Relaxed structures: TiMoSi2C4

One point defect at a time was put into TiMoSi2C4: Si vacancy (site 2 of 2); C-on-Si antisite (site 2 of 2). The perfect cell has 32 atoms. Its lattice was held, and the atoms relaxed.

TiMoSi2C4 (P3m1), relaxed in vdW-DF3-opt1 (Quantum ESPRESSO):
{"group": "P3m1", "cell": {"a": 3.156, "c": 10.815}, "sites": [["C", "1a", 0, 0, 0.4872], ["C", "1a", 0, 0, 0.993], ["C", "1b", "1/3", "2/3", 0.2584], ["C", "1c", "2/3", "1/3", 0.7643], ["Mo", "1a", 0, 0, 0.6827], ["Si", "1b", "1/3", "2/3", 0.4336], ["Si", "1c", "2/3", "1/3", 0.9437], ["Ti", "1a", 0, 0, 0.1892]]}

TiMoSi2C4 (P3m1), relaxed in r2SCAN+D3(BJ)-ATM (our DFT code):
{"group": "P3m1", "cell": {"a": 3.156, "c": 10.764}, "sites": [["C", "1a", 0, 0, 0.0075], ["C", "1a", 0, 0, 0.5136], ["C", "1b", "1/3", "2/3", 0.7415], ["C", "1c", "2/3", "1/3", 0.2358], ["Mo", "1a", 0, 0, 0.3165], ["Si", "1b", "1/3", "2/3", 0.5664], ["Si", "1c", "2/3", "1/3", 0.0568], ["Ti", "1a", 0, 0, 0.8099]]}

A neutral Si vacancy (site 2 of 2) in TiMoSi2C4 (P3m1), 32-atom cell, relaxed in r2SCAN (our DFT code):
{"group": "P3m1", "cell": {"a": 6.327, "c": 10.791}, "sites": [["C", "1a", 0, 0, 0.2393], ["C", "1b", "1/3", "2/3", 0.4882], ["C", "1b", "1/3", "2/3", 0.9925], ["C", "1c", "2/3", "1/3", 0.7599], ["C", "3d", 0.0006, 0.5003, 0.262], ["C", "3d", 0.1718, 0.3436, 0.7606], ["C", "3d", 0.3349, 0.1674, 0.9874], ["C", "3d", 0.3742, 0.1871, 0.5055], ["Mo", "1b", "1/3", "2/3", 0.6816], ["Mo", "3d", 0.3312, 0.1656, 0.6807], ["Si", "1c", "2/3", "1/3", 0.9387], ["Si", "3d", 0.0038, 0.5019, 0.4339], ["Si", "3d", 0.1668, 0.3336, 0.9413], ["Ti", "1b", "1/3", "2/3", 0.1928], ["Ti", "3d", 0.332, 0.166, 0.189]]}

A neutral Si vacancy (site 2 of 2) in TiMoSi2C4 (P3m1), 32-atom cell, relaxed in PBEsol (our DFT code):
{"group": "P3m1", "cell": {"a": 6.294, "c": 10.78}, "sites": [["C", "1a", 0, 0, 0.2417], ["C", "1b", "1/3", "2/3", 0.4887], ["C", "1b", "1/3", "2/3", 0.9928], ["C", "1c", "2/3", "1/3", 0.7599], ["C", "3d", 0.0006, 0.5003, 0.2612], ["C", "3d", 0.1716, 0.3432, 0.7611], ["C", "3d", 0.3348, 0.1674, 0.9879], ["C", "3d", 0.373, 0.1865, 0.5051], ["Mo", "1b", "1/3", "2/3", 0.6813], ["Mo", "3d", 0.3311, 0.1655, 0.6805], ["Si", "1c", "2/3", "1/3", 0.9394], ["Si", "3d", 0.0043, 0.5022, 0.4336], ["Si", "3d", 0.1669, 0.3337, 0.942], ["Ti", "1b", "1/3", "2/3", 0.1915], ["Ti", "3d", 0.3321, 0.166, 0.1883]]}

A neutral Si vacancy (site 2 of 2) in TiMoSi2C4 (P3m1), 32-atom cell, relaxed in vdW-DF3-opt1 (Quantum ESPRESSO):
{"group": "P3m1", "cell": {"a": 6.312, "c": 10.815}, "sites": [["C", "1a", 0, 0, 0.2425], ["C", "1b", "1/3", "2/3", 0.4885], ["C", "1b", "1/3", "2/3", 0.993], ["C", "1c", "2/3", "1/3", 0.76], ["C", "3d", 0.0007, 0.5003, 0.261], ["C", "3d", 0.1716, 0.3432, 0.7613], ["C", "3d", 0.3347, 0.1674, 0.9883], ["C", "3d", 0.3725, 0.1863, 0.5046], ["Mo", "1b", "1/3", "2/3", 0.6814], ["Mo", "3d", 0.3307, 0.1654, 0.6802], ["Si", "1c", "2/3", "1/3", 0.9396], ["Si", "3d", 0.0045, 0.5022, 0.4332], ["Si", "3d", 0.1668, 0.3336, 0.9421], ["Ti", "1b", "1/3", "2/3", 0.1912], ["Ti", "3d", 0.3318, 0.1659, 0.1885]]}

A neutral Si vacancy (site 2 of 2) in TiMoSi2C4 (P3m1), 32-atom cell, relaxed in r2SCAN+D3(BJ)-ATM (our DFT code):
{"group": "P3m1", "cell": {"a": 6.312, "c": 10.764}, "sites": [["C", "1a", 0, 0, 0.2409], ["C", "1b", "1/3", "2/3", 0.488], ["C", "1b", "1/3", "2/3", 0.9924], ["C", "1c", "2/3", "1/3", 0.76], ["C", "3d", 0.0006, 0.5003, 0.2618], ["C", "3d", 0.1718, 0.3436, 0.7608], ["C", "3d", 0.3347, 0.1674, 0.9876], ["C", "3d", 0.3735, 0.1868, 0.5051], ["Mo", "1b", "1/3", "2/3", 0.6815], ["Mo", "3d", 0.331, 0.1655, 0.6806], ["Si", "1c", "2/3", "1/3", 0.939], ["Si", "3d", 0.004, 0.502, 0.4337], ["Si", "3d", 0.1668, 0.3335, 0.9414], ["Ti", "1b", "1/3", "2/3", 0.1925], ["Ti", "3d", 0.3316, 0.1658, 0.1891]]}

A neutral C-on-Si antisite (site 2 of 2) in TiMoSi2C4 (P3m1), 32-atom cell, relaxed in r2SCAN (our DFT code):
{"group": "P3m1", "cell": {"a": 6.327, "c": 10.791}, "sites": [["C", "1a", 0, 0, 0.2843], ["C", "1a", 0, 0, 0.4264], ["C", "1b", "1/3", "2/3", 0.4887], ["C", "1b", "1/3", "2/3", 0.987], ["C", "1c", "2/3", "1/3", 0.7632], ["C", "3d", 0.0026, 0.5013, 0.2582], ["C", "3d", 0.1623, 0.3245, 0.762], ["C", "3d", 0.3038, 0.1519, 0.4805], ["C", "3d", 0.3315, 0.1658, 0.996], ["Mo", "1b", "1/3", "2/3", 0.6881], ["Mo", "3d", 0.3369, 0.1684, 0.6772], ["Si", "1c", "2/3", "1/3", 0.9455], ["Si", "3d", 0.0066, 0.5033, 0.4334], ["Si", "3d", 0.1652, 0.3305, 0.9425], ["Ti", "1b", "1/3", "2/3", 0.1859], ["Ti", "3d", 0.3283, 0.1642, 0.1965]]}

A neutral C-on-Si antisite (site 2 of 2) in TiMoSi2C4 (P3m1), 32-atom cell, relaxed in PBEsol (our DFT code):
{"group": "P3m1", "cell": {"a": 6.294, "c": 10.78}, "sites": [["C", "1a", 0, 0, 0.2855], ["C", "1a", 0, 0, 0.4274], ["C", "1b", "1/3", "2/3", 0.4911], ["C", "1b", "1/3", "2/3", 0.9852], ["C", "1c", "2/3", "1/3", 0.7635], ["C", "3d", 0.0035, 0.5017, 0.2585], ["C", "3d", 0.1601, 0.3201, 0.7616], ["C", "3d", 0.2982, 0.1491, 0.4797], ["C", "3d", 0.3317, 0.1658, 0.9969], ["Mo", "1b", "1/3", "2/3", 0.6882], ["Mo", "3d", 0.3382, 0.1691, 0.6754], ["Si", "1c", "2/3", "1/3", 0.9462], ["Si", "3d", 0.0065, 0.5032, 0.4341], ["Si", "3d", 0.1648, 0.3296, 0.943], ["Ti", "1b", "1/3", "2/3", 0.1841], ["Ti", "3d", 0.3276, 0.1638, 0.1963]]}

A neutral C-on-Si antisite (site 2 of 2) in TiMoSi2C4 (P3m1), 32-atom cell, relaxed in vdW-DF3-opt1 (Quantum ESPRESSO):
{"group": "P3m1", "cell": {"a": 6.312, "c": 10.815}, "sites": [["C", "1a", 0, 0, 0.2848], ["C", "1a", 0, 0, 0.4271], ["C", "1b", "1/3", "2/3", 0.4902], ["C", "1b", "1/3", "2/3", 0.9868], ["C", "1c", "2/3", "1/3", 0.7635], ["C", "3d", 0.0028, 0.5014, 0.2581], ["C", "3d", 0.1611, 0.3222, 0.7622], ["C", "3d", 0.3004, 0.1502, 0.4801], ["C", "3d", 0.3316, 0.1658, 0.9968], ["Mo", "1b", "1/3", "2/3", 0.6877], ["Mo", "3d", 0.3371, 0.1686, 0.676], ["Si", "1c", "2/3", "1/3", 0.9461], ["Si", "3d", 0.0064, 0.5032, 0.4335], ["Si", "3d", 0.1651, 0.3302, 0.9433], ["Ti", "1b", "1/3", "2/3", 0.1847], ["Ti", "3d", 0.3276, 0.1638, 0.1957]]}

A neutral C-on-Si antisite (site 2 of 2) in TiMoSi2C4 (P3m1), 32-atom cell, relaxed in r2SCAN+D3(BJ)-ATM (our DFT code):
{"group": "P3m1", "cell": {"a": 6.312, "c": 10.764}, "sites": [["C", "1a", 0, 0, 0.2842], ["C", "1a", 0, 0, 0.4264], ["C", "1b", "1/3", "2/3", 0.4886], ["C", "1b", "1/3", "2/3", 0.9871], ["C", "1c", "2/3", "1/3", 0.7635], ["C", "3d", 0.0025, 0.5013, 0.2582], ["C", "3d", 0.1624, 0.3248, 0.7622], ["C", "3d", 0.3036, 0.1518, 0.4802], ["C", "3d", 0.3315, 0.1658, 0.996], ["Mo", "1b", "1/3", "2/3", 0.688], ["Mo", "3d", 0.3367, 0.1684, 0.6772], ["Si", "1c", "2/3", "1/3", 0.9456], ["Si", "3d", 0.0065, 0.5033, 0.4334], ["Si", "3d", 0.1653, 0.3305, 0.9426], ["Ti", "1b", "1/3", "2/3", 0.1859], ["Ti", "3d", 0.3283, 0.1641, 0.1964]]}
